Relaxed structures: SnSi2Ge3

Biaxial strain was applied to SnSi2Ge3 in the (001) plane. Positive strain is tensile. The atoms and the rest of the lattice relaxed, so that the only stress is the imposed one.

SnSi2Ge3 (I-4m2), relaxed in PBEsol (VASP):
{"group": "I-4m2", "cell": {"a": 4.044, "c": 17.198}, "sites": [["Ge", "2d", 0, 0.5, 0.75], ["Ge", "4f", 0, 0.5, 0.0942], ["Si", "4e", 0, 0, 0.3285], ["Sn", "2a", 0, 0, 0]]}

SnSi2Ge3 (I-4m2), relaxed in LDA (GPAW):
{"group": "I-4m2", "cell": {"a": 4.019, "c": 17.07}, "sites": [["Ge", "2d", 0, 0.5, 0.75], ["Ge", "4f", 0, 0.5, 0.0936], ["Si", "4e", 0, 0, 0.3287], ["Sn", "2a", 0, 0, 0]]}

SnSi2Ge3 (I-4m2), -1.5% biaxial strain in the (001) plane, relaxed in PBEsol (VASP):
{"group": "I-4m2", "cell": {"a": 3.984, "c": 17.404}, "sites": [["Ge", "2d", 0, 0.5, 0.75], ["Ge", "4f", 0, 0.5, 0.0942], ["Si", "4e", 0, 0, 0.3285], ["Sn", "2a", 0, 0, 0]]}

SnSi2Ge3 (I-4m2), -1.5% biaxial strain in the (001) plane, relaxed in LDA (GPAW):
{"group": "I-4m2", "cell": {"a": 3.958, "c": 17.28}, "sites": [["Ge", "2d", 0, 0.5, 0.75], ["Ge", "4f", 0, 0.5, 0.0936], ["Si", "4e", 0, 0, 0.3288], ["Sn", "2a", 0, 0, 0]]}

SnSi2Ge3 (I-4m2), -1.5% biaxial strain in the (001) plane, relaxed in PBE (CP2K):
{"group": "I-4m2", "cell": {"a": 4.043, "c": 17.65}, "sites": [["Ge", "2d", 0, 0.5, 0.75], ["Ge", "4f", 0, 0.5, 0.0942], ["Si", "4e", 0, 0, 0.3285], ["Sn", "2a", 0, 0, 0]]}

SnSi2Ge3 (I-4m2), -0.75% biaxial strain in the (001) plane, relaxed in PBEsol (VASP):
{"group": "I-4m2", "cell": {"a": 4.014, "c": 17.302}, "sites": [["Ge", "2d", 0, 0.5, 0.75], ["Ge", "4f", 0, 0.5, 0.0942], ["Si", "4e", 0, 0, 0.3285], ["Sn", "2a", 0, 0, 0]]}

SnSi2Ge3 (I-4m2), -0.75% biaxial strain in the (001) plane, relaxed in LDA (GPAW):
{"group": "I-4m2", "cell": {"a": 3.989, "c": 17.175}, "sites": [["Ge", "2d", 0, 0.5, 0.75], ["Ge", "4f", 0, 0.5, 0.0936], ["Si", "4e", 0, 0, 0.3288], ["Sn", "2a", 0, 0, 0]]}

SnSi2Ge3 (I-4m2), -0.75% biaxial strain in the (001) plane, relaxed in PBE (CP2K):
{"group": "I-4m2", "cell": {"a": 4.073, "c": 17.556}, "sites": [["Ge", "2d", 0, 0.5, 0.75], ["Ge", "4f", 0, 0.5, 0.0942], ["Si", "4e", 0, 0, 0.3284], ["Sn", "2a", 0, 0, 0]]}

SnSi2Ge3 (I-4m2), +0.75% biaxial strain in the (001) plane, relaxed in PBEsol (VASP):
{"group": "I-4m2", "cell": {"a": 4.075, "c": 17.092}, "sites": [["Ge", "2d", 0, 0.5, 0.75], ["Ge", "4f", 0, 0.5, 0.0942], ["Si", "4e", 0, 0, 0.3284], ["Sn", "2a", 0, 0, 0]]}

SnSi2Ge3 (I-4m2), +0.75% biaxial strain in the (001) plane, relaxed in LDA (GPAW):
{"group": "I-4m2", "cell": {"a": 4.049, "c": 16.963}, "sites": [["Ge", "2d", 0, 0.5, 0.75], ["Ge", "4f", 0, 0.5, 0.0936], ["Si", "4e", 0, 0, 0.3287], ["Sn", "2a", 0, 0, 0]]}

SnSi2Ge3 (I-4m2), +0.75% biaxial strain in the (001) plane, relaxed in PBE (CP2K):
{"group": "I-4m2", "cell": {"a": 4.135, "c": 17.369}, "sites": [["Ge", "2d", 0, 0.5, 0.75], ["Ge", "4f", 0, 0.5, 0.0942], ["Si", "4e", 0, 0, 0.3284], ["Sn", "2a", 0, 0, 0]]}

SnSi2Ge3 (I-4m2), +1.5% biaxial strain in the (001) plane, relaxed in PBEsol (VASP):
{"group": "I-4m2", "cell": {"a": 4.105, "c": 16.986}, "sites": [["Ge", "2d", 0, 0.5, 0.75], ["Ge", "4f", 0, 0.5, 0.0942], ["Si", "4e", 0, 0, 0.3284], ["Sn", "2a", 0, 0, 0]]}

SnSi2Ge3 (I-4m2), +1.5% biaxial strain in the (001) plane, relaxed in LDA (GPAW):
{"group": "I-4m2", "cell": {"a": 4.079, "c": 16.853}, "sites": [["Ge", "2d", 0, 0.5, 0.75], ["Ge", "4f", 0, 0.5, 0.0937], ["Si", "4e", 0, 0, 0.3286], ["Sn", "2a", 0, 0, 0]]}

SnSi2Ge3 (I-4m2), +1.5% biaxial strain in the (001) plane, relaxed in r2SCAN (VASP):
{"group": "I-4m2", "cell": {"a": 4.108, "c": 17.055}, "sites": [["Ge", "2d", 0, 0.5, 0.75], ["Ge", "4f", 0, 0.5, 0.0941], ["Si", "4e", 0, 0, 0.3285], ["Sn", "2a", 0, 0, 0]]}

SnSi2Ge3 (I-4m2), +1.5% biaxial strain in the (001) plane, relaxed in PBE (CP2K):
{"group": "I-4m2", "cell": {"a": 4.166, "c": 17.274}, "sites": [["Ge", "2d", 0, 0.5, 0.75], ["Ge", "4f", 0, 0.5, 0.0942], ["Si", "4e", 0, 0, 0.3283], ["Sn", "2a", 0, 0, 0]]}

SnSi2Ge3 (I-4m2), +1.5% biaxial strain in the (001) plane, other dimensions held, relaxed in PBEsol (VASP):
{"group": "I-4m2", "cell": {"a": 4.105, "c": 17.197}, "sites": [["Ge", "2d", 0, 0.5, 0.75], ["Ge", "4f", 0, 0.5, 0.0941], ["Si", "4e", 0, 0, 0.3285], ["Sn", "2a", 0, 0, 0]]}

SnSi2Ge3 (I-4m2), +1.5% biaxial strain in the (001) plane, other dimensions held, relaxed in LDA (GPAW):
{"group": "I-4m2", "cell": {"a": 4.079, "c": 17.07}, "sites": [["Ge", "2d", 0, 0.5, 0.75], ["Ge", "4f", 0, 0.5, 0.0935], ["Si", "4e", 0, 0, 0.3287], ["Sn", "2a", 0, 0, 0]]}

SnSi2Ge3 (I-4m2), +1.5% biaxial strain in the (001) plane, other dimensions held, relaxed in PBE (CP2K):
{"group": "I-4m2", "cell": {"a": 4.166, "c": 17.463}, "sites": [["Ge", "2d", 0, 0.5, 0.75], ["Ge", "4f", 0, 0.5, 0.0941], ["Si", "4e", 0, 0, 0.3284], ["Sn", "2a", 0, 0, 0]]}
